Relaxed structures: InSe

A uniaxial stress strained InSe along [1-100]. Positive strain is tensile. The atoms and the rest of the lattice relaxed, so that the only stress is the imposed one.

InSe (R3m), relaxed in PBEsol+D3(BJ) (SIESTA):
{"group": "R3m", "cell": {"a": 3.994, "c": 24.276}, "sites": [["In", "3a", 0, 0, 0.111], ["In", "3a", 0, 0, 0.9974], ["Se", "3a", 0, 0, 0.2771], ["Se", "3a", 0, 0, 0.4981]]}

InSe (R3m), -1% uniaxial strain along [1-100], relaxed in rVV10 (our DFT code):
{"group": "Cm", "cell": {"a": 7.059, "b": 4.129, "c": 8.71, "beta": 105.92}, "sites": [["In", "2a", 0.0039, 0, 0.0066], ["In", "2a", 0.3893, 0.5, 0.6681], ["Se", "2a", 0.0021, 0.5, 0.5139], ["Se", "2a", 0.2211, 0.5, 0.1606]]}

InSe (R3m), -2% uniaxial strain along [1-100], relaxed in rVV10 (our DFT code):
{"group": "Cm", "cell": {"a": 6.988, "b": 4.142, "c": 8.737, "beta": 105.99}, "sites": [["In", "2a", 0.0055, 0, 0.0061], ["In", "2a", 0.3894, 0.5, 0.6686], ["Se", "2a", 0.2221, 0.5, 0.1606], ["Se", "2a", 0.4994, 0, 0.5139]]}

InSe (R3m), -3% uniaxial strain along [1-100], relaxed in HSE06+D3 (VASP):
{"group": "Cm", "cell": {"a": 6.764, "b": 4.065, "c": 8.955, "beta": 105.45}, "sites": [["In", "2a", 0.0052, 0, 0.9988], ["In", "2a", 0.3916, 0.5, 0.6759], ["Se", "2a", 0.0011, 0.5, 0.5284], ["Se", "2a", 0.2186, 0.5, 0.1462]]}

InSe (R3m), -3% uniaxial strain along [1-100], relaxed in rVV10 (our DFT code):
{"group": "Cm", "cell": {"a": 6.917, "b": 4.156, "c": 8.764, "beta": 106.09}, "sites": [["In", "2a", 0.0074, 0, 0.0056], ["In", "2a", 0.3894, 0.5, 0.6691], ["Se", "2a", 0.2233, 0.5, 0.1606], ["Se", "2a", 0.4964, 0, 0.5139]]}

InSe (R3m), -3% uniaxial strain along [1-100], relaxed in r2SCAN+D3(BJ) (our DFT code):
{"group": "Cm", "cell": {"a": 6.759, "b": 4.064, "c": 8.818, "beta": 105.61}, "sites": [["In", "2a", 0.0058, 0, 0.0012], ["In", "2a", 0.3912, 0.5, 0.6734], ["Se", "2a", 0.2201, 0.5, 0.1524], ["Se", "2a", 0.4993, 0, 0.5222]]}

InSe (R3m), -3% uniaxial strain along [1-100], relaxed in LDA (VASP):
{"group": "Cm", "cell": {"a": 6.685, "b": 4.019, "c": 8.532, "beta": 106.05}, "sites": [["In", "2a", 0.0074, 0, 0.0046], ["In", "2a", 0.3897, 0.5, 0.6701], ["Se", "2a", 0.2241, 0.5, 0.1621], ["Se", "2a", 0.4951, 0, 0.5123]]}

InSe (R3m), -3% uniaxial strain along [1-100], relaxed in PBEsol+D3(BJ) (SIESTA):
{"group": "Cm", "cell": {"a": 6.71, "b": 4.037, "c": 8.48, "beta": 106.14}, "sites": [["In", "2a", 0.0077, 0, 0.0067], ["In", "2a", 0.3898, 0.5, 0.6681], ["Se", "2a", 0.2255, 0.5, 0.1691], ["Se", "2a", 0.4934, 0, 0.5053]]}

InSe (R3m), -3% uniaxial strain along [1-100], other dimensions held, relaxed in HSE06+D3 (VASP):
{"group": "Cm", "cell": {"a": 6.764, "b": 4.026, "c": 8.872, "beta": 104.72}, "sites": [["In", "2a", 0.107, 0, 0.3248], ["In", "2a", 0.4974, 0.5, 0.0005], ["Se", "2a", 0.2849, 0, 0.8511], ["Se", "2a", 0.4943, 0, 0.4744]]}

InSe (R3m), -3% uniaxial strain along [1-100], other dimensions held, relaxed in rVV10 (our DFT code):
{"group": "Cm", "cell": {"a": 6.917, "b": 4.117, "c": 8.664, "beta": 105.43}, "sites": [["In", "2a", 0.1098, 0, 0.3316], ["In", "2a", 0.4946, 0.5, 0.9936], ["Se", "2a", 0.2794, 0, 0.8367], ["Se", "2a", 0.4997, 0, 0.4889]]}

InSe (R3m), -3% uniaxial strain along [1-100], other dimensions held, relaxed in r2SCAN+D3(BJ) (our DFT code):
{"group": "Cm", "cell": {"a": 6.759, "b": 4.023, "c": 8.731, "beta": 104.95}, "sites": [["In", "2a", 0.108, 0, 0.3272], ["In", "2a", 0.4964, 0.5, 0.9981], ["Se", "2a", 0.2826, 0, 0.8449], ["Se", "2a", 0.4966, 0, 0.4806]]}
